Relaxed structures: TaNbP2

In TaNbP2, one P atom in 18 (site 3 of 6) was replaced by Si, Ge or Te. All runs used one cell of 36 atoms, in which the atoms and the lattice relaxed.

Si substituting for P (site 3 of 6) in TaNbP2 (Cm), 1 in 18, relaxed in r2SCAN:
36
Lattice="7.5992 -4.9971 -0.0203 -7.5992 -4.9971 0.0203 -0.9854 4.9971 -7.5354" pbc="T T T"
P 1.557 -1.666 -7.536
P -6.042 0 -7.515
Nb -2.081 -3.331 -6.267
Nb 5.514 -1.665 -6.291
Nb -2.085 -0.001 -6.271
Ta 1.168 -3.331 -5.673
Ta 1.169 0 -5.651
P 3.698 0.008 -5.664
Ta -6.43 -1.665 -5.63
P -3.901 -1.674 -5.643
P -3.902 1.666 -5.64
P -0.635 -4.991 -5.007
P -0.635 -1.672 -5.007
P -0.643 1.666 -5.014
Ta -4.299 -3.331 -3.758
Ta 3.325 -1.651 -3.798
Ta -4.274 -0.015 -3.778
Ta -1.038 -6.662 -3.136
P 1.496 -6.647 -3.143
Ta -1.066 -3.331 -3.135
Si 1.493 -3.331 -3.134
Ta -1.038 -0.001 -3.136
P 1.496 -0.015 -3.143
P -2.865 -4.998 -2.502
P 4.729 -3.331 -2.538
P -2.865 -1.664 -2.502
Nb 1.091 -5.014 -1.239
Nb -6.493 -3.331 -1.245
Nb 1.091 -1.649 -1.239
Nb -3.253 -6.668 -0.62
P -0.718 -6.671 -0.622
Nb 4.346 -4.992 -0.641
P 6.881 -4.989 -0.642
Nb -3.246 -3.331 -0.616
P -0.712 -3.331 -0.626
P 2.525 -3.331 -0.006

Si substituting for P (site 3 of 6) in TaNbP2 (Cm), 1 in 18, relaxed in PBEsol:
36
Lattice="7.5296 -4.9717 -0.0506 -7.5296 -4.9717 0.0506 -0.9462 4.9717 -7.4704" pbc="T T T"
P 1.577 -1.658 -7.483
P -5.952 0 -7.432
Nb 5.485 -1.656 -6.266
Nb -2.04 -3.314 -6.211
Nb -2.044 -0.001 -6.216
Ta 1.178 -3.314 -5.637
Ta -6.352 -1.657 -5.562
P -3.838 -1.667 -5.583
Ta 1.177 0 -5.613
P 3.692 0.01 -5.634
P -3.838 1.657 -5.578
P -0.609 -4.964 -4.963
P -0.609 -1.665 -4.963
P -0.618 1.657 -4.971
Ta 3.31 -1.639 -3.785
Ta -4.247 -3.314 -3.712
Ta -4.22 -0.018 -3.734
Ta -1.019 -6.628 -3.108
P 1.496 -6.612 -3.119
Ta -1.049 -3.314 -3.105
Si 1.496 -3.314 -3.109
Ta -1.019 -0.001 -3.108
P 1.496 -0.016 -3.119
P -2.826 -4.973 -2.462
P 4.696 -3.314 -2.531
P -2.826 -1.656 -2.462
Nb 1.081 -4.992 -1.232
Nb -6.431 -3.314 -1.211
Nb 1.081 -1.637 -1.232
Nb 4.307 -4.966 -0.655
P 6.823 -4.962 -0.66
Nb -3.222 -6.635 -0.604
P -0.706 -6.639 -0.61
Nb -3.214 -3.314 -0.598
P -0.699 -3.314 -0.613
P 2.504 -3.314 -0.02

Ge substituting for P (site 3 of 6) in TaNbP2 (Cm), 1 in 18, relaxed in r2SCAN:
36
Lattice="7.6064 -5.0009 -0.0201 -7.6064 -5.0009 0.0201 -0.9866 5.0009 -7.5429" pbc="T T T"
P 1.56 -1.666 -7.544
P -6.046 -0.001 -7.524
P 1.537 1.667 -7.545
Nb -2.085 -3.334 -6.275
Nb 5.519 -1.666 -6.297
Nb -2.088 -0.001 -6.277
Ta 1.168 -3.334 -5.698
P -3.905 -1.679 -5.652
Ta 1.169 -0.001 -5.654
P 3.701 0.012 -5.672
Ta -6.437 -1.665 -5.634
P -3.906 1.667 -5.646
P -0.638 -4.992 -5.014
P -0.638 -1.676 -5.014
P -0.643 1.667 -5.018
Ta -4.301 -3.334 -3.763
Ta 3.343 -1.638 -3.809
Ta -4.264 -0.028 -3.789
Ta -1.037 -6.666 -3.14
P 1.5 -6.653 -3.143
Ta -1.085 -3.334 -3.135
Ge 1.498 -3.334 -3.135
Ta -1.037 -0.002 -3.14
P 1.5 -0.015 -3.143
P -2.867 -5.003 -2.502
P 4.736 -3.334 -2.545
P -2.867 -1.665 -2.502
Nb 1.086 -5.03 -1.225
Nb -6.5 -3.334 -1.246
Nb 1.086 -1.637 -1.225
Nb -3.257 -6.676 -0.622
P -0.722 -6.68 -0.622
Nb 4.349 -4.993 -0.642
P 6.884 -4.989 -0.643
Nb -3.25 -3.334 -0.616
P -0.714 -3.334 -0.626

Ge substituting for P (site 3 of 6) in TaNbP2 (Cm), 1 in 18, relaxed in PBEsol:
36
Lattice="7.5373 -4.9749 -0.0507 -7.5373 -4.9749 0.0507 -0.9471 4.9749 -7.4784" pbc="T T T"
P 1.581 -1.658 -7.492
P 1.556 1.658 -7.493
P -5.956 -0.001 -7.441
Nb 5.491 -1.656 -6.273
Nb -2.043 -3.317 -6.219
Nb -2.046 -0.003 -6.222
Ta 1.18 -3.317 -5.662
Ta -6.359 -1.657 -5.566
P -3.842 -1.672 -5.593
Ta 1.178 -0.002 -5.617
P 3.695 0.014 -5.644
P -3.842 1.658 -5.585
P -0.611 -4.964 -4.97
P -0.611 -1.669 -4.97
P -0.618 1.658 -4.976
Ta 3.328 -1.628 -3.796
Ta -4.25 -3.317 -3.716
Ta -4.209 -0.03 -3.746
Ta -1.018 -6.631 -3.112
P 1.501 -6.616 -3.119
Ta -1.068 -3.317 -3.105
Ge 1.501 -3.317 -3.11
Ta -1.018 -0.002 -3.112
P 1.501 -0.017 -3.119
P -2.829 -4.976 -2.462
P 4.705 -3.317 -2.538
P -2.829 -1.657 -2.462
Nb 1.077 -5.006 -1.219
Nb -6.438 -3.317 -1.212
Nb 1.077 -1.627 -1.219
Nb 4.31 -4.966 -0.657
P 6.827 -4.961 -0.661
Nb -3.227 -6.642 -0.606
P -0.711 -6.647 -0.61
Nb -3.218 -3.317 -0.599
P -0.701 -3.317 -0.613

Te substituting for P (site 3 of 6) in TaNbP2 (Cm), 1 in 18, relaxed in r2SCAN:
36
Lattice="7.6387 -5.0195 -0.0134 -7.6387 -5.0195 0.0134 -0.9975 5.0195 -7.5749" pbc="T T T"
P 1.572 -1.671 -7.574
P -6.066 -0.002 -7.561
P 1.529 1.673 -7.541
Nb -2.11 -3.346 -6.313
Nb 5.532 -1.669 -6.322
Nb -2.107 -0.004 -6.308
Ta 1.153 -3.346 -5.788
Ta -6.475 -1.666 -5.655
P -3.933 -1.701 -5.693
Ta 1.164 -0.007 -5.668
P 3.706 0.027 -5.706
P -3.927 1.673 -5.679
P -0.668 -5.011 -5.054
P -0.668 -1.682 -5.054
P -0.649 1.673 -5.039
Ta -4.316 -3.346 -3.784
Ta 3.42 -1.601 -3.844
Ta -4.219 -0.072 -3.831
Ta -1.036 -6.685 -3.159
Ta -1.157 -3.346 -3.153
Ta -1.036 -0.007 -3.159
Te 1.518 -3.346 -3.137
P -6.121 -1.671 -3.132
P 1.518 -0.002 -3.146
P 4.785 -3.346 -2.563
P -2.878 -5.02 -2.5
P -2.878 -1.673 -2.5
Nb -6.531 -3.346 -1.251
Nb 1.075 -5.088 -1.165
Nb 1.075 -1.604 -1.165
Nb -3.279 -6.708 -0.633
P -0.741 -6.718 -0.629
Nb 4.36 -5.004 -0.646
P 6.898 -4.994 -0.643
Nb -3.267 -3.346 -0.622
P -0.729 -3.346 -0.623

Te substituting for P (site 3 of 6) in TaNbP2 (Cm), 1 in 18, relaxed in PBEsol:
36
Lattice="7.5701 -4.9918 -0.0406 -7.5701 -4.9918 0.0406 -0.9615 4.9918 -7.5102" pbc="T T T"
P 1.59 -1.662 -7.521
P -5.98 -0.001 -7.48
P 1.543 1.664 -7.486
Nb -2.07 -3.328 -6.257
Nb 5.502 -1.658 -6.294
Nb -2.068 -0.006 -6.253
Ta 1.161 -3.328 -5.745
P 3.697 0.03 -5.678
Ta -6.4 -1.655 -5.588
P -3.873 -1.694 -5.637
Ta 1.17 -0.009 -5.629
P -3.866 1.664 -5.62
P -0.644 -4.982 -5.011
P -0.644 -1.674 -5.011
P -0.627 1.664 -4.997
Ta 3.401 -1.593 -3.828
Ta -4.169 -0.071 -3.788
Ta -4.266 -3.328 -3.738
P 1.517 -6.652 -3.12
Ta -1.018 -6.647 -3.131
Ta -1.135 -3.328 -3.125
Te 1.52 -3.328 -3.111
Ta -1.018 -0.009 -3.131
P 1.517 -0.004 -3.12
P 4.754 -3.328 -2.556
P -2.841 -4.992 -2.461
P -2.841 -1.664 -2.461
Nb 1.066 -5.059 -1.161
Nb -6.469 -3.328 -1.219
Nb 1.066 -1.596 -1.161
Nb 4.319 -4.974 -0.66
P 6.839 -4.964 -0.658
Nb -3.251 -6.674 -0.62
P -0.731 -6.684 -0.618
Nb -3.236 -3.328 -0.606
P -0.716 -3.328 -0.611
